Computed properties of K2AgBr3 (P-3m1)

This crystal was modelled from K2AgCl3 (P-3m1; itself made from KCl by substitution) by replacing Cl by Br.

We optimised the atoms and lattice with plane-wave PBEsol in VASP, keeping the symmetry. We then ran the hybrid PBE0 (PySCF) and r2SCAN (GPAW) on the result. For comparison we relaxed it with the machine-learned potential PET-MAD-S 1.6.

Computing times, on virtual CPUs of a shared Intel Xeon server
Method | k-points | One run
PBEsol (VASP) | 7×7×2 | not given
r2SCAN (GPAW) | 7×7×2 | 2.6 min on 6 CPUs
PBE0 (PySCF) | 4×4×1 | not given
PET-MAD-S 1.6 | n/a | under 1 s on 1 CPU
One run is the wall time to compute the 6-atom cell from scratch, at fixed geometry with those k-points, plus any analysis of its bands, orbitals and charges, which differs between methods.

A machine-learned potential finds that this structure, once disturbed, distorts and gains at least 23 meV per atom. The formation energy's elemental references include the Br2 molecule.

{"space_group": "P-3m1 (No. 164)", "abc_angstrom": [4.399, 4.399, 10.76], "angles": [90, 90, 120], "sites": [["Br", "1b", 0, 0, 0.5], ["Br", "2d", 0.6667, 0.3333, 0.1301], ["K", "2d", 0.3333, 0.6667, 0.3148], ["Ag", "1a", 0, 0, 0]]}

K has 6 Br at 3.23 Å; Ag has 6 Br at 2.90 Å.

Property | Method and value
Band gap (eV) | PBEsol gives 2.38, PBE0 gives 4.13, r2SCAN gives 3.08
Formation energy (eV/atom) | PBEsol gives −1.335, PET-MAD-S 1.6 gives −1.556
Volume per atom (Å³) | PBEsol gives 30.06, PET-MAD-S 1.6 gives 31.26
Mean static permittivity | PBEsol gives 7.3
Bulk modulus (GPa) | PBEsol gives 24, PET-MAD-S 1.6 gives 22
Harmonic-mean electron mass (m_e) | PBEsol gives 0.343

In PBEsol the gap is nearly direct; the valence edge is mainly Ag d and Br p; the conduction edge is mainly Ag s and Br s.

At 0 K, PBEsol finds no imaginary vibration at the zone centre.